Relaxed structures: Mg2SiO4

In Mg2SiO4, one O atom in 32 was replaced by H, C or Br. All runs used one cell of 56 atoms, in which the atoms and the lattice relaxed.

H substituting for O in Mg2SiO4 (Fd-3m), 1 in 32, spin-polarized, relaxed in HSE06:
{"group": "R3m", "cell": {"a": 11.39, "c": 14.17}, "sites": [["H", "3a", 0, 0, 0.0885], ["Mg", "3a", 0, 0, 0.3767], ["Mg", "9b", 0.0836, 0.1672, 0.5427], ["Mg", "9b", 0.1655, 0.0828, 0.2177], ["Mg", "9b", 0.1686, 0.3372, 0.7078], ["Mg", "18c", 0.0006, 0.2522, 0.8732], ["O", "3a", 0, 0, 0.6308], ["O", "9b", 0.0024, 0.5012, 0.6336], ["O", "9b", 0.0796, 0.1593, 0.7879], ["O", "9b", 0.0895, 0.179, 0.3001], ["O", "9b", 0.1616, 0.0808, 0.9519], ["O", "9b", 0.1675, 0.335, 0.4533], ["O", "9b", 0.1774, 0.0887, 0.4581], ["O", "18c", 0.0064, 0.248, 0.1242], ["O", "18c", 0.0871, 0.4135, 0.2947], ["Si", "3a", 0, 0, 0.7484], ["Si", "3a", 0, 0, 0.983], ["Si", "9b", 0.0028, 0.5014, 0.7512], ["Si", "9b", 0.1685, 0.337, 0.3359]]}

H substituting for O in Mg2SiO4 (Fd-3m), 1 in 32, spin-polarized, relaxed in PBEsol:
{"group": "R3m", "cell": {"a": 11.418, "c": 14.192}, "sites": [["H", "3a", 0, 0, 0.0926], ["Mg", "3a", 0, 0, 0.3766], ["Mg", "9b", 0.0836, 0.1672, 0.5426], ["Mg", "9b", 0.1656, 0.0828, 0.2171], ["Mg", "9b", 0.1685, 0.337, 0.7077], ["Mg", "18c", 0.0006, 0.2521, 0.8733], ["O", "3a", 0, 0, 0.6305], ["O", "9b", 0.0023, 0.5012, 0.633], ["O", "9b", 0.0799, 0.1598, 0.7881], ["O", "9b", 0.0891, 0.1782, 0.2995], ["O", "9b", 0.1621, 0.0811, 0.9525], ["O", "9b", 0.1674, 0.3348, 0.4535], ["O", "9b", 0.1768, 0.0884, 0.4581], ["O", "18c", 0.0061, 0.2478, 0.1242], ["O", "18c", 0.0868, 0.4137, 0.2944], ["Si", "3a", 0, 0, 0.7486], ["Si", "3a", 0, 0, 0.9844], ["Si", "9b", 0.0026, 0.5013, 0.751], ["Si", "9b", 0.1685, 0.3369, 0.3357]]}

H substituting for O in Mg2SiO4 (Fd-3m), 1 in 32, spin-polarized, relaxed in r2SCAN:
{"group": "R3m", "cell": {"a": 11.392, "c": 14.165}, "sites": [["H", "3a", 0, 0, 0.0895], ["Mg", "3a", 0, 0, 0.3765], ["Mg", "9b", 0.0836, 0.1672, 0.5426], ["Mg", "9b", 0.1652, 0.0826, 0.2173], ["Mg", "9b", 0.1685, 0.337, 0.7078], ["Mg", "18c", 0.0007, 0.2522, 0.8733], ["O", "3a", 0, 0, 0.6307], ["O", "9b", 0.0022, 0.5011, 0.6333], ["O", "9b", 0.0797, 0.1594, 0.788], ["O", "9b", 0.0894, 0.1788, 0.2999], ["O", "9b", 0.1617, 0.0809, 0.9523], ["O", "9b", 0.1675, 0.335, 0.4534], ["O", "9b", 0.1771, 0.0886, 0.4581], ["O", "18c", 0.0064, 0.248, 0.1242], ["O", "18c", 0.087, 0.4136, 0.2946], ["Si", "3a", 0, 0, 0.7485], ["Si", "3a", 0, 0, 0.9836], ["Si", "9b", 0.0026, 0.5013, 0.7511], ["Si", "9b", 0.1685, 0.337, 0.3358]]}

H substituting for O in Mg2SiO4 (Fd-3m), 1 in 32, spin-polarized, relaxed in r2SCAN+rVV10:
{"group": "R3m", "cell": {"a": 11.369, "c": 14.134}, "sites": [["H", "3a", 0, 0, 0.0905], ["Mg", "3a", 0, 0, 0.3765], ["Mg", "9b", 0.0836, 0.1672, 0.5425], ["Mg", "9b", 0.1651, 0.0826, 0.217], ["Mg", "9b", 0.1685, 0.337, 0.7078], ["Mg", "18c", 0.0007, 0.2523, 0.8734], ["O", "3a", 0, 0, 0.6306], ["O", "9b", 0.0022, 0.5011, 0.6331], ["O", "9b", 0.0798, 0.1596, 0.7881], ["O", "9b", 0.0893, 0.1786, 0.2998], ["O", "9b", 0.1619, 0.0809, 0.9524], ["O", "9b", 0.1675, 0.335, 0.4535], ["O", "9b", 0.1769, 0.0885, 0.4581], ["O", "18c", 0.0062, 0.2479, 0.1242], ["O", "18c", 0.0869, 0.4137, 0.2945], ["Si", "3a", 0, 0, 0.7485], ["Si", "3a", 0, 0, 0.984], ["Si", "9b", 0.0026, 0.5013, 0.751], ["Si", "9b", 0.1685, 0.337, 0.3358]]}

C substituting for O in Mg2SiO4 (Fd-3m), 1 in 32, spin-polarized, relaxed in HSE06:
{"group": "R3m", "cell": {"a": 11.397, "c": 14.135}, "sites": [["C", "3a", 0, 0, 0.1155], ["Mg", "3a", 0, 0, 0.3779], ["Mg", "9b", 0.0836, 0.1672, 0.5426], ["Mg", "9b", 0.1687, 0.3374, 0.7075], ["Mg", "9b", 0.1689, 0.0844, 0.2169], ["Mg", "18c", 0.0827, 0.4159, 0.5394], ["O", "3a", 0, 0, 0.6302], ["O", "9b", 0.0027, 0.5014, 0.6332], ["O", "9b", 0.0796, 0.1592, 0.7873], ["O", "9b", 0.0878, 0.1755, 0.2976], ["O", "9b", 0.161, 0.0805, 0.9523], ["O", "9b", 0.1667, 0.3334, 0.452], ["O", "9b", 0.1763, 0.0882, 0.4575], ["O", "18c", 0.0069, 0.2516, 0.124], ["O", "18c", 0.0868, 0.4123, 0.2939], ["Si", "3a", 0, 0, 0.7481], ["Si", "3a", 0, 0, 0.9871], ["Si", "9b", 0.002, 0.501, 0.7511], ["Si", "9b", 0.1673, 0.3347, 0.3345]]}

C substituting for O in Mg2SiO4 (Fd-3m), 1 in 32, spin-polarized, relaxed in PBEsol:
{"group": "R3m", "cell": {"a": 11.422, "c": 14.17}, "sites": [["C", "3a", 0, 0, 0.1157], ["Mg", "3a", 0, 0, 0.3779], ["Mg", "9b", 0.0836, 0.1672, 0.5426], ["Mg", "9b", 0.1685, 0.0842, 0.2166], ["Mg", "9b", 0.1688, 0.3375, 0.7074], ["Mg", "18c", 0.0826, 0.4159, 0.5395], ["O", "3a", 0, 0, 0.6299], ["O", "9b", 0.0028, 0.5014, 0.6328], ["O", "9b", 0.0799, 0.1598, 0.7874], ["O", "9b", 0.0876, 0.1751, 0.2976], ["O", "9b", 0.1615, 0.0808, 0.9523], ["O", "9b", 0.1667, 0.3334, 0.4524], ["O", "9b", 0.1759, 0.088, 0.4577], ["O", "18c", 0.0064, 0.2512, 0.1241], ["O", "18c", 0.0865, 0.4125, 0.2938], ["Si", "3a", 0, 0, 0.7482], ["Si", "3a", 0, 0, 0.9876], ["Si", "9b", 0.002, 0.501, 0.751], ["Si", "9b", 0.1674, 0.3347, 0.3345]]}

C substituting for O in Mg2SiO4 (Fd-3m), 1 in 32, spin-polarized, relaxed in r2SCAN:
{"group": "R3m", "cell": {"a": 11.399, "c": 14.136}, "sites": [["C", "3a", 0, 0, 0.1157], ["Mg", "3a", 0, 0, 0.3778], ["Mg", "9b", 0.0836, 0.1672, 0.5425], ["Mg", "9b", 0.1686, 0.3373, 0.7075], ["Mg", "9b", 0.1688, 0.0844, 0.2167], ["Mg", "18c", 0.0826, 0.4159, 0.5395], ["O", "3a", 0, 0, 0.6301], ["O", "9b", 0.0027, 0.5014, 0.6331], ["O", "9b", 0.0797, 0.1594, 0.7873], ["O", "9b", 0.0877, 0.1754, 0.2976], ["O", "9b", 0.1612, 0.0806, 0.9524], ["O", "9b", 0.1667, 0.3334, 0.4521], ["O", "9b", 0.1761, 0.0881, 0.4575], ["O", "18c", 0.0068, 0.2516, 0.124], ["O", "18c", 0.0867, 0.4124, 0.2938], ["Si", "3a", 0, 0, 0.7482], ["Si", "3a", 0, 0, 0.9874], ["Si", "9b", 0.0019, 0.501, 0.7511], ["Si", "9b", 0.1673, 0.3347, 0.3345]]}

C substituting for O in Mg2SiO4 (Fd-3m), 1 in 32, spin-polarized, relaxed in r2SCAN+rVV10:
{"group": "R3m", "cell": {"a": 11.377, "c": 14.108}, "sites": [["C", "3a", 0, 0, 0.1158], ["Mg", "3a", 0, 0, 0.3778], ["Mg", "9b", 0.0836, 0.1672, 0.5425], ["Mg", "9b", 0.1686, 0.3373, 0.7074], ["Mg", "9b", 0.1688, 0.0844, 0.2166], ["Mg", "18c", 0.0826, 0.4159, 0.5395], ["O", "3a", 0, 0, 0.63], ["O", "9b", 0.0028, 0.5014, 0.6329], ["O", "9b", 0.0798, 0.1596, 0.7874], ["O", "9b", 0.0876, 0.1753, 0.2975], ["O", "9b", 0.1614, 0.0807, 0.9524], ["O", "9b", 0.1667, 0.3334, 0.4523], ["O", "9b", 0.176, 0.088, 0.4576], ["O", "18c", 0.0066, 0.2515, 0.1241], ["O", "18c", 0.0866, 0.4125, 0.2938], ["Si", "3a", 0, 0, 0.7481], ["Si", "3a", 0, 0, 0.9874], ["Si", "9b", 0.002, 0.501, 0.7511], ["Si", "9b", 0.1674, 0.3347, 0.3345]]}

Br substituting for O in Mg2SiO4 (Fd-3m), 1 in 32, spin-polarized, relaxed in HSE06:
{"group": "R3m", "cell": {"a": 11.509, "c": 14.207}, "sites": [["Br", "3a", 0, 0, 0.1097], ["Mg", "3a", 0, 0, 0.381], ["Mg", "9b", 0.0828, 0.1656, 0.5464], ["Mg", "9b", 0.1706, 0.3413, 0.7076], ["Mg", "9b", 0.1787, 0.0893, 0.2258], ["Mg", "18c", 0.0807, 0.4118, 0.537], ["O", "3a", 0, 0, 0.6355], ["O", "9b", 0.0022, 0.5011, 0.1183], ["O", "9b", 0.0065, 0.5033, 0.6365], ["O", "9b", 0.0834, 0.1668, 0.7849], ["O", "9b", 0.0874, 0.1748, 0.2987], ["O", "9b", 0.1667, 0.0834, 0.9477], ["O", "9b", 0.176, 0.088, 0.4591], ["O", "18c", 0.0081, 0.2545, 0.1259], ["O", "18c", 0.0866, 0.4107, 0.2943], ["Si", "3a", 0, 0, 0.7558], ["Si", "3a", 0, 0, 0.9332], ["Si", "9b", 0.0016, 0.5008, 0.7539], ["Si", "9b", 0.1672, 0.3344, 0.3349]]}

Br substituting for O in Mg2SiO4 (Fd-3m), 1 in 32, spin-polarized, relaxed in PBEsol:
{"group": "R3m", "cell": {"a": 11.539, "c": 14.232}, "sites": [["Br", "3a", 0, 0, 0.1086], ["Mg", "3a", 0, 0, 0.3808], ["Mg", "9b", 0.0829, 0.1658, 0.5463], ["Mg", "9b", 0.1708, 0.3416, 0.7076], ["Mg", "9b", 0.1785, 0.0892, 0.2253], ["Mg", "18c", 0.0806, 0.4118, 0.5373], ["O", "3a", 0, 0, 0.6351], ["O", "9b", 0.0025, 0.5012, 0.1188], ["O", "9b", 0.007, 0.5035, 0.636], ["O", "9b", 0.0836, 0.1672, 0.7851], ["O", "9b", 0.0871, 0.1742, 0.2985], ["O", "9b", 0.1676, 0.0838, 0.948], ["O", "9b", 0.1757, 0.0878, 0.4592], ["O", "18c", 0.0076, 0.2539, 0.126], ["O", "18c", 0.0863, 0.4108, 0.2943], ["Si", "3a", 0, 0, 0.7556], ["Si", "3a", 0, 0, 0.933], ["Si", "9b", 0.0018, 0.5009, 0.7539], ["Si", "9b", 0.1672, 0.3343, 0.3349]]}

Br substituting for O in Mg2SiO4 (Fd-3m), 1 in 32, spin-polarized, relaxed in r2SCAN:
{"group": "R3m", "cell": {"a": 11.515, "c": 14.205}, "sites": [["Br", "3a", 0, 0, 0.1097], ["Mg", "3a", 0, 0, 0.3808], ["Mg", "9b", 0.0828, 0.1657, 0.5463], ["Mg", "9b", 0.1705, 0.341, 0.7076], ["Mg", "9b", 0.1788, 0.0894, 0.2255], ["Mg", "18c", 0.0807, 0.4119, 0.5372], ["O", "3a", 0, 0, 0.6354], ["O", "9b", 0.0022, 0.5011, 0.1185], ["O", "9b", 0.0067, 0.5033, 0.6363], ["O", "9b", 0.0836, 0.1671, 0.7849], ["O", "9b", 0.0874, 0.1747, 0.2986], ["O", "9b", 0.167, 0.0835, 0.9479], ["O", "9b", 0.1758, 0.0879, 0.459], ["O", "18c", 0.008, 0.2546, 0.1259], ["O", "18c", 0.0865, 0.4107, 0.2943], ["Si", "3a", 0, 0, 0.756], ["Si", "3a", 0, 0, 0.9338], ["Si", "9b", 0.0016, 0.5008, 0.7539], ["Si", "9b", 0.1672, 0.3344, 0.3349]]}

Br substituting for O in Mg2SiO4 (Fd-3m), 1 in 32, spin-polarized, relaxed in r2SCAN+rVV10:
{"group": "R3m", "cell": {"a": 11.491, "c": 14.175}, "sites": [["Br", "3a", 0, 0, 0.1096], ["Mg", "3a", 0, 0, 0.3807], ["Mg", "9b", 0.0829, 0.1657, 0.5462], ["Mg", "9b", 0.1704, 0.3409, 0.7076], ["Mg", "9b", 0.1789, 0.0894, 0.2253], ["Mg", "18c", 0.0808, 0.412, 0.5374], ["O", "3a", 0, 0, 0.6352], ["O", "9b", 0.0023, 0.5011, 0.1187], ["O", "9b", 0.007, 0.5035, 0.6361], ["O", "9b", 0.0836, 0.1673, 0.7849], ["O", "9b", 0.0872, 0.1745, 0.2985], ["O", "9b", 0.1673, 0.0836, 0.948], ["O", "9b", 0.1757, 0.0878, 0.459], ["O", "18c", 0.0077, 0.2543, 0.126], ["O", "18c", 0.0864, 0.4108, 0.2943], ["Si", "3a", 0, 0, 0.7558], ["Si", "3a", 0, 0, 0.934], ["Si", "9b", 0.0017, 0.5009, 0.7539], ["Si", "9b", 0.1672, 0.3344, 0.335]]}
